Relaxed structures: YPdCdGe2

In YPdCdGe2, a fraction x of the Cd atoms was replaced by Hg. Every composition used one cell of 10 atoms with 2 of these sites, and the atoms and the lattice relaxed.

YPdCdGe2 (F222), relaxed in r2SCAN (our DFT code):
{"group": "F222", "cell": {"a": 5.885, "b": 5.893, "c": 11.21}, "sites": [["Cd", "4d", 0.25, 0.25, 0.75], ["Ge", "8g", 0, 0, 0.393], ["Pd", "4c", 0.25, 0.25, 0.25], ["Y", "4a", 0, 0, 0]]}

YPdCdGe2 (F222), relaxed in PBEsol (our DFT code):
{"group": "F222", "cell": {"a": 5.836, "b": 5.84, "c": 11.114}, "sites": [["Cd", "4d", 0.25, 0.25, 0.75], ["Ge", "8g", 0, 0, 0.3923], ["Pd", "4c", 0.25, 0.25, 0.25], ["Y", "4a", 0, 0, 0]]}

YPdCdGe2 (F222), relaxed in AM05 (VASP):
{"group": "F222", "cell": {"a": 5.843, "b": 5.846, "c": 11.131}, "sites": [["Cd", "4d", 0.25, 0.25, 0.75], ["Ge", "8g", 0, 0, 0.392], ["Pd", "4c", 0.25, 0.25, 0.25], ["Y", "4a", 0, 0, 0]]}

YPdCdGe2 (F222), relaxed in optPBE-vdW (VASP):
{"group": "F222", "cell": {"a": 5.935, "b": 5.938, "c": 11.422}, "sites": [["Cd", "4d", 0.25, 0.25, 0.75], ["Ge", "8g", 0, 0, 0.3935], ["Pd", "4c", 0.25, 0.25, 0.25], ["Y", "4a", 0, 0, 0]]}

YPdCdGe2 (F222), relaxed in HSE06 (our DFT code):
{"group": "F222", "cell": {"a": 5.892, "b": 5.898, "c": 11.182}, "sites": [["Cd", "4d", 0.25, 0.25, 0.75], ["Ge", "8g", 0, 0, 0.3928], ["Pd", "4c", 0.25, 0.25, 0.25], ["Y", "4a", 0, 0, 0]]}

Y2Pd2CdHgGe4 (C222), relaxed in PBEsol (our DFT code):
{"group": "C222", "cell": {"a": 5.887, "b": 11.053, "c": 5.87}, "sites": [["Cd", "2b", 0, 0.5, 0], ["Ge", "8l", 0.248, 0.3583, 0.2487], ["Hg", "2d", 0, 0, 0.5], ["Pd", "2a", 0, 0, 0], ["Pd", "2c", 0, 0.5, 0.5], ["Y", "4k", 0.25, 0.25, 0.7486]]}

Y2Pd2CdHgGe4 (C222), relaxed in AM05 (VASP):
{"group": "C222", "cell": {"a": 5.891, "b": 11.07, "c": 5.878}, "sites": [["Cd", "2b", 0, 0.5, 0], ["Ge", "8l", 0.2481, 0.3586, 0.2487], ["Hg", "2d", 0, 0, 0.5], ["Pd", "2a", 0, 0, 0], ["Pd", "2c", 0, 0.5, 0.5], ["Y", "4k", 0.25, 0.25, 0.7487]]}

Y2Pd2CdHgGe4 (C222), relaxed in optPBE-vdW (VASP):
{"group": "C222", "cell": {"a": 5.984, "b": 11.372, "c": 5.972}, "sites": [["Cd", "2b", 0, 0.5, 0], ["Ge", "8l", 0.2478, 0.3569, 0.2482], ["Hg", "2d", 0, 0, 0.5], ["Pd", "2a", 0, 0, 0], ["Pd", "2c", 0, 0.5, 0.5], ["Y", "4k", 0.25, 0.25, 0.7479]]}

Y2Pd2CdHgGe4 (C222), relaxed in HSE06 (our DFT code):
{"group": "C222", "cell": {"a": 5.946, "b": 11.095, "c": 5.927}, "sites": [["Cd", "2b", 0, 0.5, 0], ["Ge", "8l", 0.2483, 0.358, 0.2492], ["Hg", "2d", 0, 0, 0.5], ["Pd", "2a", 0, 0, 0], ["Pd", "2c", 0, 0.5, 0.5], ["Y", "4k", 0.25, 0.25, 0.7487]]}

YPdHgGe2 (F222), relaxed in r2SCAN (our DFT code):
{"group": "F222", "cell": {"a": 5.96, "b": 5.991, "c": 11.05}, "sites": [["Ge", "8g", 0, 0, 0.3915], ["Hg", "4d", 0.25, 0.25, 0.75], ["Pd", "4c", 0.25, 0.25, 0.25], ["Y", "4a", 0, 0, 0]]}

YPdHgGe2 (F222), relaxed in PBEsol (our DFT code):
{"group": "F222", "cell": {"a": 5.91, "b": 5.935, "c": 10.982}, "sites": [["Ge", "8g", 0, 0, 0.3909], ["Hg", "4d", 0.25, 0.25, 0.75], ["Pd", "4c", 0.25, 0.25, 0.25], ["Y", "4a", 0, 0, 0]]}

YPdHgGe2 (F222), relaxed in optPBE-vdW (VASP):
{"group": "F222", "cell": {"a": 6.015, "b": 6.031, "c": 11.321}, "sites": [["Ge", "8g", 0, 0, 0.3925], ["Hg", "4d", 0.25, 0.25, 0.75], ["Pd", "4c", 0.25, 0.25, 0.25], ["Y", "4a", 0, 0, 0]]}

YPdHgGe2 (F222), relaxed in HSE06 (our DFT code):
{"group": "F222", "cell": {"a": 5.967, "b": 5.999, "c": 10.992}, "sites": [["Ge", "8g", 0, 0, 0.391], ["Hg", "4d", 0.25, 0.25, 0.75], ["Pd", "4c", 0.25, 0.25, 0.25], ["Y", "4a", 0, 0, 0]]}
